Relaxed structures: YAlO3

Hydrostatic pressure was applied to YAlO3. The atoms and the lattice relaxed at each pressure.

YAlO3 (R32), at 2 GPa, relaxed in PBEsol (VASP):
{"group": "R32", "cell": {"a": 5.321, "c": 13.689}, "sites": [["Al", "6c", 0, 0, 0.3977], ["O", "9d", 0, 0.6572, 0], ["O", "9e", 0, 0.2636, 0.5], ["Y", "6c", 0, 0, 0.111]]}

YAlO3 (R32), at 2 GPa, relaxed in PBE (our DFT code):
{"group": "R32", "cell": {"a": 5.363, "c": 13.861}, "sites": [["Al", "6c", 0, 0, 0.3979], ["O", "9d", 0, 0.6564, 0], ["O", "9e", 0, 0.2641, 0.5], ["Y", "6c", 0, 0, 0.1107]]}

YAlO3 (R32), at 2 GPa, relaxed in r2SCAN (our DFT code):
{"group": "R32", "cell": {"a": 5.335, "c": 13.689}, "sites": [["Al", "6c", 0, 0, 0.398], ["O", "9d", 0, 0.655, 0], ["O", "9e", 0, 0.2626, 0.5], ["Y", "6c", 0, 0, 0.1113]]}

YAlO3 (R32), at 4 GPa, relaxed in PBEsol (VASP):
{"group": "R32", "cell": {"a": 5.308, "c": 13.611}, "sites": [["Al", "6c", 0, 0, 0.3975], ["O", "9d", 0, 0.657, 0], ["O", "9e", 0, 0.2634, 0.5], ["Y", "6c", 0, 0, 0.1114]]}

YAlO3 (R32), at 4 GPa, relaxed in PBE (our DFT code):
{"group": "R32", "cell": {"a": 5.348, "c": 13.783}, "sites": [["Al", "6c", 0, 0, 0.3977], ["O", "9d", 0, 0.6561, 0], ["O", "9e", 0, 0.2639, 0.5], ["Y", "6c", 0, 0, 0.111]]}

YAlO3 (R32), at 6 GPa, relaxed in PBEsol (VASP):
{"group": "R32", "cell": {"a": 5.296, "c": 13.537}, "sites": [["Al", "6c", 0, 0, 0.3973], ["O", "9d", 0, 0.6568, 0], ["O", "9e", 0, 0.2632, 0.5], ["Y", "6c", 0, 0, 0.1117]]}

YAlO3 (R32), at 6 GPa, relaxed in PBE (our DFT code):
{"group": "R32", "cell": {"a": 5.335, "c": 13.705}, "sites": [["Al", "6c", 0, 0, 0.3975], ["O", "9d", 0, 0.6559, 0], ["O", "9e", 0, 0.2636, 0.5], ["Y", "6c", 0, 0, 0.1113]]}

YAlO3 (R32), at 6 GPa, relaxed in r2SCAN (our DFT code):
{"group": "R32", "cell": {"a": 5.31, "c": 13.542}, "sites": [["Al", "6c", 0, 0, 0.3977], ["O", "9d", 0, 0.6546, 0], ["O", "9e", 0, 0.2622, 0.5], ["Y", "6c", 0, 0, 0.1119]]}

YAlO3 (R32), at 8 GPa, relaxed in PBEsol (VASP):
{"group": "R32", "cell": {"a": 5.285, "c": 13.461}, "sites": [["Al", "6c", 0, 0, 0.3971], ["O", "9d", 0, 0.6566, 0], ["O", "9e", 0, 0.263, 0.5], ["Y", "6c", 0, 0, 0.112]]}

YAlO3 (R32), at 8 GPa, relaxed in PBE (our DFT code):
{"group": "R32", "cell": {"a": 5.322, "c": 13.629}, "sites": [["Al", "6c", 0, 0, 0.3974], ["O", "9d", 0, 0.6557, 0], ["O", "9e", 0, 0.2634, 0.5], ["Y", "6c", 0, 0, 0.1116]]}

YAlO3 (R32), at 8 GPa, relaxed in r2SCAN (our DFT code):
{"group": "R32", "cell": {"a": 5.299, "c": 13.469}, "sites": [["Al", "6c", 0, 0, 0.3975], ["O", "9d", 0, 0.6544, 0], ["O", "9e", 0, 0.262, 0.5], ["Y", "6c", 0, 0, 0.1122]]}
